Monoclinic PbCd2ZnSe4 from first principles

The starting structure is that of CdSe (P6_3mc), with 1/4 of the Cd replaced by Zn and 1/4 of the Cd replaced by Pb in one ordered arrangement.

Structure relaxed by HSE06 in our DFT code. Relaxed separately: r2SCAN (our DFT code) and the machine-learned potential SevenNet-0.

Computing times, on virtual CPUs of a shared AMD EPYC server
Method | k-points | One run
HSE06 (our DFT code) | 2×4×2 | 94 s on 1 CPU
r2SCAN (our DFT code) | 4×6×4 | 97 s on 1 CPU
GLLB-SC (GPAW) | 4×6×4 | not given
DD-RSH-CAM (our DFT code) | 2×3×2 | 80 s on 1 CPU
SevenNet-0 | n/a | under 1 s on 1 CPU
One run is the wall time to compute the 8-atom cell from scratch, at fixed geometry with those k-points, plus any analysis of its bands, orbitals and charges, which differs between methods. One run of DD-RSH-CAM (our DFT code) leaves out the run for its permittivity. Semilocal runs correct the energies, forces and stresses of HSE06 (our DFT code) for a coarse k-mesh, and a single run's time leaves them out.

Spin-orbit coupling is left out of the properties listed below, though the crystal holds Pb. The HSE06 k-mesh is coarse, which can put its gap about 0.05 eV off.

The crystal is monoclinic (Pm). Its primitive cell in POSCAR format:
PbCd2ZnSe4
1.0
0 0.9366 7.301
-4.2639 0 0
0 -7.4427 0.1083
Zn Se Cd Pb
1 4 2 1
Direct
0.9843 0 0.1522
0.8575 0.5 0.2883
0.3189 0 0.2092
0.919 0 0.8137
0.3822 0.5 0.6682
0.4976 0.5 0.3423
0.0151 0.5 0.6376
0.5288 0 0.8885

Zn has 4 Se at 2.45 to 2.58 Å; Cd has 4 Se at 2.64 to 2.72 Å; Pb has 4 Se at 2.83 to 2.99 Å.

Property | HSE06 | r2SCAN | SevenNet-0
Band gap (eV) | 1.30 | 1.06 | n/a
Formation energy (eV/atom) | −0.648 | −0.656 | −0.570
Volume per atom (Å³) | 29.02 | 28.49 | 30.25
Bulk modulus (GPa) | n/a | n/a | 41
Harmonic-mean electron mass (m_e) | n/a | 0.284 | n/a
Harmonic-mean hole mass (m_e) | n/a | 0.82 | n/a

In HSE06 the gap is indirect. LDA in the program Quantum ESPRESSO disagrees on the band gap, giving 0.42 eV. Local-orbital PBEsol in the program GPAW disagrees on the band gap, giving 0.50 eV.

At 0 K, HSE06 finds no imaginary vibration at the zone centre, though PBEsol in our DFT code finds a vibration that is very soft or unstable.